Computed properties of SrSiAsP (I212121)

This crystal was built from SrSiAs2 (I-42d) by replacing 50% of the As by P in an ordered pattern.

Method
The geometry is from r2SCAN (our DFT code, 500 eV cutoff) under symmetry constraints. Values from the hybrid HSE06 (VASP), PBEsol (our DFT code) and the machine-learned potential PET-OMat-S follow a separate relaxation.

Computing times, on virtual CPUs of a shared AMD EPYC server
Method | k-points | One run
r2SCAN (our DFT code) | 5×5×5 | 49 s on 1 CPU
PBEsol (our DFT code) | 5×5×5 | 35 s on 1 CPU
r2SCAN+D3(BJ) (our DFT code) | 5×5×5 | 31 s on 1 CPU
HSE06 (VASP) | 3×3×3 | not given
HISS (our DFT code) | 3×3×3 | 66 s on 1 CPU
PET-OMat-S | n/a | under 1 s on 1 CPU
One run is the wall time to compute the 8-atom cell from scratch, at fixed geometry with those k-points, plus any analysis of its bands, orbitals and charges, which differs between methods. Semilocal runs correct the energies, forces and stresses of HSE06 (VASP) and HISS (our DFT code) for a coarse k-mesh, and a single run's time leaves them out.

The formation energy's elemental references include orthorhombic P. The HSE06 k-mesh is coarse, which can put its gap about 0.05 eV off.

Structure
The crystal is orthorhombic (I212121). Its primitive cell in POSCAR format:
SrSiAsP
1.0
-3.5016 3.4665 3.9924
3.5016 -3.4665 3.9924
3.5016 3.4665 -3.9924
Si P As Sr
2 2 2 2
Direct
0.5075 0.5075 0
0.2425 0.7425 0.5
0.375 0.468 0.593
0.875 0.782 0.407
0.5392 0.125 0.9142
0.2108 0.625 0.0858
0.0084 0.0084 0
0.7416 0.2416 0.5

Si has 2 As at 2.34 and 2 P at 2.26 Å.

Stability
At 0 K, r2SCAN finds no imaginary vibration at the zone centre, though PET-OMat-S finds it unstable, with imaginary vibration in a supercell of 64 atoms (down to 56i cm⁻¹). Its r2SCAN energy of mixing from SrSiAs2 and SrSiP2 in the I-42d structure is +6 meV/atom.

Properties
Property | r2SCAN | HSE06 | PBEsol | PET-OMat-S
Band gap (eV) | 1.38 | 1.71 | 0.85 | n/a
Formation energy (eV/atom) | −0.788 | −0.730 | −0.663 | −0.641
Volume per atom (Å³) | 24.23 | 24.14 | 23.46 | 24.59
Mean static permittivity | 16.6 | n/a | n/a | n/a
Bulk modulus (GPa) | n/a | n/a | 54 | 49
Harmonic-mean electron mass (m_e) | n/a | 0.386 | n/a | n/a

In r2SCAN the valence edge is mainly As p and P p. The cohesive energies that follow leave out zero-point motion and spin-orbit coupling. Auxiliary-field quantum Monte Carlo (AFQMC, in our DFT code with VASP) gives a cohesive energy of 3.97 ± 0.07 eV/atom at the r2SCAN geometry, while PBEsol gives 4.17, r2SCAN gives 3.97, Hartree-Fock gives 2.20 and the RPA on Hartree-Fock's orbitals gives 3.58.